Relaxed structures: Bi2S3

Biaxial strain was applied to Bi2S3 in the (100) plane. Positive strain is tensile. The atoms and the rest of the lattice relaxed, so that the only stress is the imposed one.

Bi2S3 (Pnma), -0.75% biaxial strain in the (100) plane, relaxed in r2SCAN+D3(BJ):
{"group": "Pnma", "cell": {"a": 11.437, "b": 3.952, "c": 10.989}, "sites": [["Bi", "4c", 0.0141, 0.25, 0.1743], ["Bi", "4c", 0.1612, 0.75, 0.4678], ["S", "4c", 0.0476, 0.25, 0.6292], ["S", "4c", 0.1227, 0.75, 0.0557], ["S", "4c", 0.2143, 0.25, 0.3057]]}

Bi2S3 (Pnma), -0.75% biaxial strain in the (100) plane, relaxed in rVV10:
{"group": "Pnma", "cell": {"a": 11.519, "b": 4.027, "c": 11.135}, "sites": [["Bi", "4c", 0.0104, 0.25, 0.1739], ["Bi", "4c", 0.1629, 0.75, 0.4665], ["S", "4c", 0.0492, 0.25, 0.6304], ["S", "4c", 0.1229, 0.75, 0.0556], ["S", "4c", 0.2169, 0.25, 0.3046]]}

Bi2S3 (Pnma), -0.75% biaxial strain in the (100) plane, relaxed in r2SCAN+D3(BJ)-ATM:
{"group": "Pnma", "cell": {"a": 11.495, "b": 3.955, "c": 11.009}, "sites": [["Bi", "4c", 0.0153, 0.25, 0.1742], ["Bi", "4c", 0.1602, 0.75, 0.4677], ["S", "4c", 0.0473, 0.25, 0.6292], ["S", "4c", 0.1228, 0.75, 0.0555], ["S", "4c", 0.2136, 0.25, 0.3061]]}

Bi2S3 (Pnma), -0.75% biaxial strain in the (100) plane, relaxed in HSE06+D3(BJ):
{"group": "Pnma", "cell": {"a": 11.087, "b": 3.904, "c": 10.811}, "sites": [["Bi", "4c", 0.0091, 0.25, 0.1759], ["Bi", "4c", 0.1666, 0.75, 0.4691], ["S", "4c", 0.0484, 0.25, 0.6286], ["S", "4c", 0.1233, 0.75, 0.057], ["S", "4c", 0.2179, 0.25, 0.304]]}

Bi2S3 (Pnma), +0.75% biaxial strain in the (100) plane, relaxed in r2SCAN+D3(BJ):
{"group": "Pnma", "cell": {"a": 11.279, "b": 4.012, "c": 11.155}, "sites": [["Bi", "4c", 0.0136, 0.25, 0.1746], ["Bi", "4c", 0.1601, 0.75, 0.4671], ["S", "4c", 0.0504, 0.25, 0.6278], ["S", "4c", 0.1204, 0.75, 0.0587], ["S", "4c", 0.2137, 0.25, 0.3082]]}

Bi2S3 (Pnma), +0.75% biaxial strain in the (100) plane, relaxed in rVV10:
{"group": "Pnma", "cell": {"a": 11.343, "b": 4.087, "c": 11.303}, "sites": [["Bi", "4c", 0.0094, 0.25, 0.1739], ["Bi", "4c", 0.1618, 0.75, 0.4661], ["S", "4c", 0.052, 0.25, 0.6293], ["S", "4c", 0.1205, 0.75, 0.0585], ["S", "4c", 0.2165, 0.25, 0.3073]]}

Bi2S3 (Pnma), +0.75% biaxial strain in the (100) plane, relaxed in r2SCAN+D3(BJ)-ATM:
{"group": "Pnma", "cell": {"a": 11.331, "b": 4.015, "c": 11.175}, "sites": [["Bi", "4c", 0.0147, 0.25, 0.1746], ["Bi", "4c", 0.1592, 0.75, 0.467], ["S", "4c", 0.0501, 0.25, 0.6278], ["S", "4c", 0.1205, 0.75, 0.0586], ["S", "4c", 0.2131, 0.25, 0.3085]]}

Bi2S3 (Pnma), +0.75% biaxial strain in the (100) plane, relaxed in HSE06+D3(BJ):
{"group": "Pnma", "cell": {"a": 10.958, "b": 3.963, "c": 10.975}, "sites": [["Bi", "4c", 0.0092, 0.25, 0.1759], ["Bi", "4c", 0.165, 0.75, 0.4686], ["S", "4c", 0.0508, 0.25, 0.6279], ["S", "4c", 0.121, 0.75, 0.0594], ["S", "4c", 0.2171, 0.25, 0.3069]]}

Bi2S3 (Pnma), +1.5% biaxial strain in the (100) plane, relaxed in rVV10:
{"group": "Pnma", "cell": {"a": 11.261, "b": 4.118, "c": 11.387}, "sites": [["Bi", "4c", 0.0091, 0.25, 0.174], ["Bi", "4c", 0.1614, 0.75, 0.4659], ["S", "4c", 0.0534, 0.25, 0.6285], ["S", "4c", 0.1192, 0.75, 0.0598], ["S", "4c", 0.2163, 0.25, 0.3087]]}

Bi2S3 (Pnma), +1.5% biaxial strain in the (100) plane, relaxed in r2SCAN+D3(BJ)-ATM:
{"group": "Pnma", "cell": {"a": 11.255, "b": 4.044, "c": 11.259}, "sites": [["Bi", "4c", 0.0145, 0.25, 0.1749], ["Bi", "4c", 0.1588, 0.75, 0.4668], ["S", "4c", 0.0515, 0.25, 0.6269], ["S", "4c", 0.1192, 0.75, 0.0601], ["S", "4c", 0.2128, 0.25, 0.3097]]}

Bi2S3 (Pnma), +1.5% biaxial strain in the (100) plane, relaxed in HSE06+D3(BJ):
{"group": "Pnma", "cell": {"a": 10.896, "b": 3.992, "c": 11.056}, "sites": [["Bi", "4c", 0.0094, 0.25, 0.176], ["Bi", "4c", 0.1643, 0.75, 0.4684], ["S", "4c", 0.0521, 0.25, 0.6273], ["S", "4c", 0.1198, 0.75, 0.0606], ["S", "4c", 0.2167, 0.25, 0.3083]]}

Bi2S3 (Pnma), +1.5% biaxial strain in the (100) plane, other dimensions held, relaxed in r2SCAN+D3(BJ):
{"group": "Pnma", "cell": {"a": 11.356, "b": 4.042, "c": 11.238}, "sites": [["Bi", "4c", 0.0159, 0.25, 0.1745], ["Bi", "4c", 0.1579, 0.75, 0.4667], ["S", "4c", 0.0506, 0.25, 0.6271], ["S", "4c", 0.1196, 0.75, 0.0594], ["S", "4c", 0.212, 0.25, 0.3096]]}

Bi2S3 (Pnma), +1.5% biaxial strain in the (100) plane, other dimensions held, relaxed in rVV10:
{"group": "Pnma", "cell": {"a": 11.429, "b": 4.118, "c": 11.387}, "sites": [["Bi", "4c", 0.0121, 0.25, 0.1738], ["Bi", "4c", 0.1595, 0.75, 0.4657], ["S", "4c", 0.0521, 0.25, 0.6288], ["S", "4c", 0.1197, 0.75, 0.0588], ["S", "4c", 0.2149, 0.25, 0.3088]]}

Bi2S3 (Pnma), +1.5% biaxial strain in the (100) plane, other dimensions held, relaxed in r2SCAN+D3(BJ)-ATM:
{"group": "Pnma", "cell": {"a": 11.403, "b": 4.044, "c": 11.259}, "sites": [["Bi", "4c", 0.0167, 0.25, 0.1745], ["Bi", "4c", 0.157, 0.75, 0.4667], ["S", "4c", 0.0505, 0.25, 0.6271], ["S", "4c", 0.1196, 0.75, 0.0594], ["S", "4c", 0.2113, 0.25, 0.31]]}

Bi2S3 (Pnma), +1.5% biaxial strain in the (100) plane, other dimensions held, relaxed in HSE06+D3(BJ):
{"group": "Pnma", "cell": {"a": 11.025, "b": 3.992, "c": 11.056}, "sites": [["Bi", "4c", 0.0115, 0.25, 0.1759], ["Bi", "4c", 0.1629, 0.75, 0.4681], ["S", "4c", 0.0511, 0.25, 0.6274], ["S", "4c", 0.1201, 0.75, 0.06], ["S", "4c", 0.2156, 0.25, 0.3083]]}
